Relaxed structures: TlCuO2

Biaxial strain was applied to TlCuO2 in the (0001) plane. Positive strain is tensile. The atoms and the rest of the lattice relaxed, so that the only stress is the imposed one.

TlCuO2 (P63/mmc), relaxed in r2SCAN (VASP):
{"group": "P6_3/mmc", "cell": {"a": 3.476, "c": 11.724}, "sites": [["Cu", "2c", "1/3", "2/3", 0.25], ["O", "4f", "1/3", "2/3", 0.0952], ["Tl", "2a", 0, 0, 0]]}

TlCuO2 (P63/mmc), -1.5% biaxial strain in the (0001) plane, relaxed in r2SCAN (VASP):
{"group": "P6_3/mmc", "cell": {"a": 3.425, "c": 11.848}, "sites": [["Cu", "2c", "1/3", "2/3", 0.25], ["O", "4f", "1/3", "2/3", 0.0966], ["Tl", "2a", 0, 0, 0]]}

TlCuO2 (P63/mmc), -1.5% biaxial strain in the (0001) plane, relaxed in PBEsol (VASP):
{"group": "P6_3/mmc", "cell": {"a": 3.428, "c": 11.792}, "sites": [["Cu", "2c", "1/3", "2/3", 0.25], ["O", "4f", "1/3", "2/3", 0.097], ["Tl", "2a", 0, 0, 0]]}

TlCuO2 (P63/mmc), +1.5% biaxial strain in the (0001) plane, relaxed in r2SCAN (VASP):
{"group": "P6_3/mmc", "cell": {"a": 3.529, "c": 11.599}, "sites": [["Cu", "2c", "1/3", "2/3", 0.25], ["O", "4f", "1/3", "2/3", 0.0938], ["Tl", "2a", 0, 0, 0]]}

TlCuO2 (P63/mmc), +1.5% biaxial strain in the (0001) plane, relaxed in PBEsol (VASP):
{"group": "P6_3/mmc", "cell": {"a": 3.532, "c": 11.537}, "sites": [["Cu", "2c", "1/3", "2/3", 0.25], ["O", "4f", "1/3", "2/3", 0.0942], ["Tl", "2a", 0, 0, 0]]}

TlCuO2 (P63/mmc), +3% biaxial strain in the (0001) plane, relaxed in r2SCAN (VASP):
{"group": "P6_3/mmc", "cell": {"a": 3.581, "c": 11.473}, "sites": [["Cu", "2c", "1/3", "2/3", 0.25], ["O", "4f", "1/3", "2/3", 0.0924], ["Tl", "2a", 0, 0, 0]]}

TlCuO2 (P63/mmc), +3% biaxial strain in the (0001) plane, relaxed in PBEsol (VASP):
{"group": "P6_3/mmc", "cell": {"a": 3.584, "c": 11.412}, "sites": [["Cu", "2c", "1/3", "2/3", 0.25], ["O", "4f", "1/3", "2/3", 0.0928], ["Tl", "2a", 0, 0, 0]]}

TlCuO2 (P63/mmc), +3% biaxial strain in the (0001) plane, other dimensions held, relaxed in r2SCAN (VASP):
{"group": "P6_3/mmc", "cell": {"a": 3.581, "c": 11.725}, "sites": [["Cu", "2c", "1/3", "2/3", 0.25], ["O", "4f", "1/3", "2/3", 0.0944], ["Tl", "2a", 0, 0, 0]]}

TlCuO2 (P63/mmc), +3% biaxial strain in the (0001) plane, other dimensions held, relaxed in PBEsol (VASP):
{"group": "P6_3/mmc", "cell": {"a": 3.584, "c": 11.663}, "sites": [["Cu", "2c", "1/3", "2/3", 0.25], ["O", "4f", "1/3", "2/3", 0.0949], ["Tl", "2a", 0, 0, 0]]}
